Relaxed structures: Fe2Co2PtNi3

One point defect at a time was put into Fe2Co2PtNi3: Fe vacancy (next to 2 Co, 6 Ni and 4 Pt); Co vacancy (next to 2 Co, 4 Fe, 4 Ni and 2 Pt); O interstitial. The perfect cell has 32 atoms. Its lattice was held, and the atoms relaxed.

Fe2Co2PtNi3 (Pmm2), spin-polarized, relaxed in r2SCAN+rVV10:
{"group": "Pmm2", "cell": {"a": 3.597, "b": 3.607, "c": 7.079}, "sites": [["Co", "1b", 0, 0.5, 0.2374], ["Co", "1d", 0.5, 0.5, 0.0002], ["Fe", "1a", 0, 0, 0.0019], ["Fe", "1a", 0, 0, 0.4959], ["Ni", "1b", 0, 0.5, 0.7606], ["Ni", "1c", 0.5, 0, 0.243], ["Ni", "1c", 0.5, 0, 0.7607], ["Pt", "1d", 0.5, 0.5, 0.5003]]}

A neutral Fe vacancy (next to 2 Co, 6 Ni and 4 Pt) in Fe2Co2PtNi3 (Pmm2), 32-atom cell, spin-polarized, relaxed in r2SCAN:
{"group": "Fmm2", "cell": {"a": 7.222, "b": 14.472, "c": 14.207}, "sites": [["Co", "8c", 0, 0.1243, 0.1209], ["Co", "8c", 0, 0.1256, 0.6161], ["Co", "16e", 0.2499, 0.126, 0], ["Fe", "4a", 0, 0, 0.0018], ["Fe", "4a", 0, 0, 0.2486], ["Fe", "4a", 0, 0, 0.4993], ["Fe", "8c", 0, 0.2447, 0.2484], ["Fe", "8c", 0, 0.2497, 0.0011], ["Ni", "8b", 0.25, 0.25, 0.1224], ["Ni", "8b", 0.25, 0.25, 0.3795], ["Ni", "8c", 0, 0.1251, 0.8821], ["Ni", "8c", 0, 0.1252, 0.3792], ["Ni", "8d", 0.248, 0, 0.62], ["Ni", "8d", 0.2489, 0, 0.8814], ["Pt", "16e", 0.2381, 0.1208, 0.7498]]}

A neutral Fe vacancy (next to 2 Co, 6 Ni and 4 Pt) in Fe2Co2PtNi3 (Pmm2), 32-atom cell, spin-polarized, relaxed in PBEsol:
{"group": "Fmm2", "cell": {"a": 7.154, "b": 14.276, "c": 14.146}, "sites": [["Co", "8c", 0, 0.1246, 0.1207], ["Co", "8c", 0, 0.1258, 0.6162], ["Co", "16e", 0.2499, 0.126, 0.0008], ["Fe", "4a", 0, 0, 0.0013], ["Fe", "4a", 0, 0, 0.248], ["Fe", "4a", 0, 0, 0.4999], ["Fe", "8c", 0, 0.2441, 0.2487], ["Fe", "8c", 0, 0.2499, 0.0009], ["Ni", "8b", 0.25, 0.25, 0.1222], ["Ni", "8b", 0.25, 0.25, 0.3792], ["Ni", "8c", 0, 0.1249, 0.3793], ["Ni", "8c", 0, 0.1252, 0.8823], ["Ni", "8d", 0.2496, 0, 0.8818], ["Ni", "8d", 0.2498, 0, 0.619], ["Pt", "16e", 0.2372, 0.1204, 0.7498]]}

A neutral Fe vacancy (next to 2 Co, 6 Ni and 4 Pt) in Fe2Co2PtNi3 (Pmm2), 32-atom cell, spin-polarized, relaxed in r2SCAN+rVV10:
{"group": "Fmm2", "cell": {"a": 7.193, "b": 14.427, "c": 14.158}, "sites": [["Co", "8c", 0, 0.1243, 0.879], ["Co", "8c", 0, 0.1255, 0.3839], ["Co", "16e", 0.2499, 0.1261, 0], ["Fe", "4a", 0, 0, 0.5009], ["Fe", "4a", 0, 0, 0.7514], ["Fe", "4a", 0, 0, 0.9981], ["Fe", "8c", 0, 0.2445, 0.7515], ["Fe", "8c", 0, 0.2497, 0.9989], ["Ni", "8b", 0.25, 0.25, 0.1207], ["Ni", "8b", 0.25, 0.25, 0.3775], ["Ni", "8c", 0, 0.1251, 0.1178], ["Ni", "8c", 0, 0.1252, 0.6209], ["Ni", "8d", 0.2477, 0, 0.38], ["Ni", "8d", 0.2487, 0, 0.1186], ["Pt", "16e", 0.2375, 0.1206, 0.2501]]}

A neutral Co vacancy (next to 2 Co, 4 Fe, 4 Ni and 2 Pt) in Fe2Co2PtNi3 (Pmm2), 32-atom cell, spin-polarized, relaxed in r2SCAN:
{"group": "Fmm2", "cell": {"a": 7.222, "b": 14.472, "c": 14.207}, "sites": [["Co", "4a", 0, 0, 0.9957], ["Co", "8b", 0.25, 0.25, 0.3738], ["Co", "8c", 0, 0.2494, 0.4936], ["Co", "8d", 0.2445, 0, 0.3797], ["Fe", "8c", 0, 0.1231, 0.3777], ["Fe", "8c", 0, 0.1234, 0.8756], ["Fe", "8c", 0, 0.1241, 0.6208], ["Fe", "8c", 0, 0.1248, 0.1228], ["Ni", "4a", 0, 0, 0.2544], ["Ni", "4a", 0, 0, 0.7542], ["Ni", "8c", 0, 0.2497, 0.2559], ["Ni", "16e", 0.2478, 0.1262, 0.9953], ["Ni", "16e", 0.2492, 0.1235, 0.2558], ["Pt", "8b", 0.25, 0.25, 0.1259], ["Pt", "8d", 0.2461, 0, 0.6229]]}

A neutral Co vacancy (next to 2 Co, 4 Fe, 4 Ni and 2 Pt) in Fe2Co2PtNi3 (Pmm2), 32-atom cell, spin-polarized, relaxed in PBEsol:
{"group": "Fmm2", "cell": {"a": 7.154, "b": 14.276, "c": 14.146}, "sites": [["Co", "4a", 0, 0, 0.9951], ["Co", "8b", 0.25, 0.25, 0.3754], ["Co", "8c", 0, 0.2485, 0.4938], ["Co", "8d", 0.2499, 0, 0.3777], ["Fe", "8c", 0, 0.1222, 0.3784], ["Fe", "8c", 0, 0.1241, 0.6211], ["Fe", "8c", 0, 0.1246, 0.1231], ["Fe", "8c", 0, 0.1251, 0.8753], ["Ni", "4a", 0, 0, 0.2549], ["Ni", "4a", 0, 0, 0.7552], ["Ni", "8c", 0, 0.2495, 0.2556], ["Ni", "16e", 0.2466, 0.1258, 0.9953], ["Ni", "16e", 0.2493, 0.1245, 0.2556], ["Pt", "8b", 0.25, 0.25, 0.1254], ["Pt", "8d", 0.2461, 0, 0.6227]]}

A neutral Co vacancy (next to 2 Co, 4 Fe, 4 Ni and 2 Pt) in Fe2Co2PtNi3 (Pmm2), 32-atom cell, spin-polarized, relaxed in r2SCAN+rVV10:
{"group": "Fmm2", "cell": {"a": 7.193, "b": 14.427, "c": 14.158}, "sites": [["Co", "4a", 0, 0, 0.0044], ["Co", "8b", 0.25, 0.25, 0.1261], ["Co", "8c", 0, 0.2495, 0.5064], ["Co", "8d", 0.2444, 0, 0.6203], ["Fe", "8c", 0, 0.1231, 0.6222], ["Fe", "8c", 0, 0.1236, 0.1245], ["Fe", "8c", 0, 0.1242, 0.3792], ["Fe", "8c", 0, 0.1247, 0.8771], ["Ni", "4a", 0, 0, 0.2456], ["Ni", "4a", 0, 0, 0.7458], ["Ni", "8c", 0, 0.2497, 0.744], ["Ni", "16e", 0.2479, 0.1261, 0.0046], ["Ni", "16e", 0.2492, 0.1235, 0.7443], ["Pt", "8b", 0.25, 0.25, 0.3741], ["Pt", "8d", 0.2457, 0, 0.3773]]}

A neutral O interstitial in Fe2Co2PtNi3 (Pmm2), 32-atom cell, spin-polarized, relaxed in r2SCAN:
{"group": "Fmm2", "cell": {"a": 7.222, "b": 14.472, "c": 14.207}, "sites": [["Co", "8c", 0, 0.1257, 0.1181], ["Co", "8c", 0, 0.1262, 0.6195], ["Co", "16e", 0.2466, 0.1264, 0.5014], ["Fe", "4a", 0, 0, 0.0083], ["Fe", "4a", 0, 0, 0.2468], ["Fe", "4a", 0, 0, 0.5041], ["Fe", "4a", 0, 0, 0.7336], ["Fe", "8c", 0, 0.2491, 0.7483], ["Fe", "8c", 0, 0.2497, 0.5019], ["Ni", "8b", 0.25, 0.25, 0.1215], ["Ni", "8b", 0.25, 0.25, 0.3807], ["Ni", "8c", 0, 0.1259, 0.381], ["Ni", "8c", 0, 0.1351, 0.8808], ["Ni", "8d", 0.2283, 0, 0.3808], ["Ni", "8d", 0.2485, 0, 0.1215], ["O", "4a", 0, 0, 0.872], ["Pt", "16e", 0.2471, 0.1258, 0.2491]]}

A neutral O interstitial in Fe2Co2PtNi3 (Pmm2), 32-atom cell, spin-polarized, relaxed in PBEsol:
{"group": "Fmm2", "cell": {"a": 7.154, "b": 14.276, "c": 14.146}, "sites": [["Co", "8c", 0, 0.125, 0.118], ["Co", "8c", 0, 0.1257, 0.6196], ["Co", "16e", 0.2474, 0.1263, 0.502], ["Fe", "4a", 0, 0, 0.006], ["Fe", "4a", 0, 0, 0.2473], ["Fe", "4a", 0, 0, 0.5036], ["Fe", "4a", 0, 0, 0.7359], ["Fe", "8c", 0, 0.2495, 0.7484], ["Fe", "8c", 0, 0.2497, 0.5021], ["Ni", "8b", 0.25, 0.25, 0.121], ["Ni", "8b", 0.25, 0.25, 0.3809], ["Ni", "8c", 0, 0.1276, 0.381], ["Ni", "8c", 0, 0.1358, 0.8804], ["Ni", "8d", 0.2274, 0, 0.3807], ["Ni", "8d", 0.2485, 0, 0.1207], ["O", "4a", 0, 0, 0.8727], ["Pt", "16e", 0.2475, 0.1258, 0.2488]]}

A neutral O interstitial in Fe2Co2PtNi3 (Pmm2), 32-atom cell, spin-polarized, relaxed in r2SCAN+rVV10:
{"group": "Fmm2", "cell": {"a": 7.193, "b": 14.427, "c": 14.158}, "sites": [["Co", "8c", 0, 0.1257, 0.8818], ["Co", "8c", 0, 0.1262, 0.3806], ["Co", "16e", 0.2468, 0.1264, 0.4986], ["Fe", "4a", 0, 0, 0.2665], ["Fe", "4a", 0, 0, 0.4958], ["Fe", "4a", 0, 0, 0.7532], ["Fe", "4a", 0, 0, 0.9919], ["Fe", "8c", 0, 0.2492, 0.2517], ["Fe", "8c", 0, 0.2497, 0.4981], ["Ni", "8b", 0.25, 0.25, 0.1193], ["Ni", "8b", 0.25, 0.25, 0.3785], ["Ni", "8c", 0, 0.126, 0.6189], ["Ni", "8c", 0, 0.1351, 0.1192], ["Ni", "8d", 0.2282, 0, 0.6192], ["Ni", "8d", 0.2484, 0, 0.8785], ["O", "4a", 0, 0, 0.1282], ["Pt", "16e", 0.2473, 0.1258, 0.7509]]}
